Crystal record: Na2AgTl3S6 (C2/m)

Na2AgTl3S6 was modelled from AgInS2 (R-3m) by replacing In by Tl, then replacing 66.7% of the Ag by Na in an ordered pattern.

How was it computed?
PBEsol: plane-wave DFT, gave the structure
HSE06: hybrid DFT, relaxed for itself
PET-MAD-S 1.6: machine-learned potential, relaxed for itself

Computing times, on virtual CPUs of a shared AMD EPYC server
Method | k-points | One run
PBEsol | 5×5×5 | 59 s on 1 CPU
r2SCAN | 5×5×5 | 61 s on 1 CPU
HSE06 | 5×5×5 | 88 s on 6 CPUs
PET-MAD-S 1.6 | n/a | under 1 s on 1 CPU
One run is the wall time to compute the 12-atom cell from scratch, at fixed geometry with those k-points, plus any analysis of its bands, orbitals and charges, which differs between methods.

A machine-learned potential finds that this structure, once disturbed, distorts and gains at least 6 meV per atom. Spin-orbit coupling is left out of the properties listed below, though the crystal holds Tl. The formation energy's elemental references include the S8 molecule.

What does the calculation predict?
Band gap (eV): PBEsol gives 0.16, HSE06 gives 1.02
Formation energy (eV/atom): PBEsol gives −0.413, HSE06 gives −0.427, PET-MAD-S 1.6 gives −0.547
Volume per atom (Å³): PBEsol gives 21.16, HSE06 gives 21.71, PET-MAD-S 1.6 gives 21.70
Bulk modulus (GPa): PBEsol gives 49

What is known of its stability?
At 0 K, PBEsol finds no imaginary vibration at the zone centre, though HSE06 finds it unstable against strain.

Where are the atoms?
The crystal is monoclinic (C2/m). Its primitive cell in extended XYZ format, in Å:
12
Lattice="-1.936 1.1178 6.475 5.8759 -3.3925 0.0265 -0.0517 6.6955 -0.0133" pbc="T T T"
S 3.723 0.073 4.873
S 0.011 0.066 4.764
S 1.873 3.29 4.764
S 2.141 0.986 1.628
S 3.991 -2.232 1.737
S -0.023 4.385 1.711
Na 0.005 0.009 0
Na 1.919 3.324 0
Ag 3.9 -0.03 0.013
Tl 1.908 5.54 3.238
Tl 3.905 2.214 3.251
Tl -0.006 2.225 3.238